Relaxed structures: MoSiC2

Biaxial strain was applied to MoSiC2 in the (10-10) plane. Positive strain is tensile. Indices refer to the conventional cell of the ordered crystal (P3m1). The atoms and the rest of the lattice relaxed, so that the only stress is the imposed one.

MoSiC2 (P3m1), relaxed in LDA (Quantum ESPRESSO):
{"group": "P3m1", "cell": {"a": 3.071, "c": 10.913}, "sites": [["C", "1a", 0, 0, 0.7527], ["C", "1b", "1/3", "2/3", 0.527], ["C", "1b", "1/3", "2/3", 0.9818], ["C", "1c", "2/3", "1/3", 0.2565], ["Mo", "1b", "1/3", "2/3", 0.1736], ["Mo", "1c", "2/3", "1/3", 0.4337], ["Si", "1a", 0, 0, 0.928], ["Si", "1b", "1/3", "2/3", 0.6987]]}

MoSiC2 (P3m1), +0.8% biaxial strain in the (10-10) plane, relaxed in LDA (Quantum ESPRESSO):
{"group": "Cm", "cell": {"a": 5.28, "b": 3.095, "c": 11.001, "beta": 90.18}, "sites": [["C", "2a", 0.0032, 0, 0.2472], ["C", "2a", 0.1654, 0.5, 0.018], ["C", "2a", 0.1696, 0.5, 0.4728], ["C", "2a", 0.3279, 0, 0.7431], ["Mo", "2a", 0.1653, 0.5, 0.8266], ["Mo", "2a", 0.3322, 0, 0.5665], ["Si", "2a", 0.0009, 0, 0.0722], ["Si", "2a", 0.1688, 0.5, 0.3015]]}

MoSiC2 (P3m1), +1.6% biaxial strain in the (10-10) plane, relaxed in LDA (Quantum ESPRESSO):
{"group": "Cm", "cell": {"a": 5.247, "b": 3.12, "c": 11.089, "beta": 90.35}, "sites": [["C", "2a", 0.0062, 0, 0.2472], ["C", "2a", 0.1641, 0.5, 0.0177], ["C", "2a", 0.1722, 0.5, 0.4727], ["C", "2a", 0.3232, 0, 0.7429], ["Mo", "2a", 0.164, 0.5, 0.8267], ["Mo", "2a", 0.3312, 0, 0.5666], ["Si", "2a", 0.0016, 0, 0.0724], ["Si", "2a", 0.1708, 0.5, 0.3018]]}

MoSiC2 (P3m1), +2.4% biaxial strain in the (10-10) plane, relaxed in LDA (Quantum ESPRESSO):
{"group": "Cm", "cell": {"a": 5.217, "b": 3.144, "c": 11.176, "beta": 90.49}, "sites": [["C", "2a", 0.0091, 0, 0.2472], ["C", "2a", 0.1631, 0.5, 0.0175], ["C", "2a", 0.1748, 0.5, 0.4728], ["C", "2a", 0.3186, 0, 0.7426], ["Mo", "2a", 0.1624, 0.5, 0.8267], ["Mo", "2a", 0.3302, 0, 0.5668], ["Si", "2a", 0.0024, 0, 0.0725], ["Si", "2a", 0.1727, 0.5, 0.302]]}

MoSiC2 (P3m1), +2.4% biaxial strain in the (10-10) plane, other dimensions held, relaxed in LDA (Quantum ESPRESSO):
{"group": "Cm", "cell": {"a": 5.318, "b": 3.144, "c": 11.176, "beta": 90.0}, "sites": [["C", "2a", 0.0044, 0, 0.7524], ["C", "2a", 0.1658, 0.5, 0.9829], ["C", "2a", 0.1691, 0.5, 0.526], ["C", "2a", 0.3273, 0, 0.257], ["Mo", "2a", 0.1657, 0.5, 0.1746], ["Mo", "2a", 0.3302, 0, 0.4332], ["Si", "2a", 0.0018, 0, 0.9282], ["Si", "2a", 0.1691, 0.5, 0.6978]]}
